Relaxed structures: LiCu3

One point defect at a time was put into strained LiCu3: Cu vacancy (site 1 of 2); Cu vacancy (site 2 of 2). The perfect cell has 32 atoms. Its lattice was held, and the atoms relaxed.

LiCu3 (Fmmm), under -0.5% of biaxial strain in the (110) plane, relaxed in PBE (Quantum ESPRESSO):
{"group": "Fmmm", "cell": {"a": 5.127, "b": 5.135, "c": 7.309}, "sites": [["Cu", "4b", 0, 0, 0.5], ["Cu", "8f", 0.25, 0.25, 0.25], ["Li", "4a", 0, 0, 0]]}

A neutral Cu vacancy (site 1 of 2) in LiCu3 (Fmmm), under -0.5% of biaxial strain in the (110) plane, 32-atom cell, relaxed in PBE (Quantum ESPRESSO):
{"group": "C222", "cell": {"a": 10.253, "b": 10.27, "c": 7.309}, "sites": [["Cu", "2b", 0, 0.5, 0], ["Cu", "2c", 0, 0.5, 0.5], ["Cu", "2d", 0, 0, 0.5], ["Cu", "4e", 0.2472, 0.5, 0], ["Cu", "4f", 0.2474, 0, 0.5], ["Cu", "4g", 0, 0.253, 0], ["Cu", "4h", 0, 0.2474, 0.5], ["Cu", "4k", 0.25, 0.25, 0.5091], ["Cu", "4k", 0.25, 0.25, 0.9977], ["Cu", "8l", 0.1261, 0.3739, 0.7494], ["Cu", "8l", 0.1298, 0.1298, 0.2499], ["Li", "8l", 0.118, 0.118, 0.7628], ["Li", "8l", 0.1238, 0.3762, 0.2519]]}

A neutral Cu vacancy (site 2 of 2) in LiCu3 (Fmmm), under -0.5% of biaxial strain in the (110) plane, 32-atom cell, relaxed in PBE (Quantum ESPRESSO):
{"group": "Cmmm", "cell": {"a": 10.253, "b": 10.27, "c": 7.309}, "sites": [["Cu", "2c", 0, 0.5, 0.5], ["Cu", "4f", 0.25, 0.25, 0.5], ["Cu", "4g", 0.2464, 0.5, 0], ["Cu", "4i", 0, 0.2537, 0], ["Cu", "16r", 0.1252, 0.3749, 0.2547], ["Cu", "16r", 0.1253, 0.1254, 0.2411], ["Li", "2a", 0, 0, 0], ["Li", "2b", 0, 0.5, 0], ["Li", "4e", 0.25, 0.25, 0], ["Li", "4h", 0.2378, 0, 0.5], ["Li", "4j", 0, 0.2381, 0.5]]}
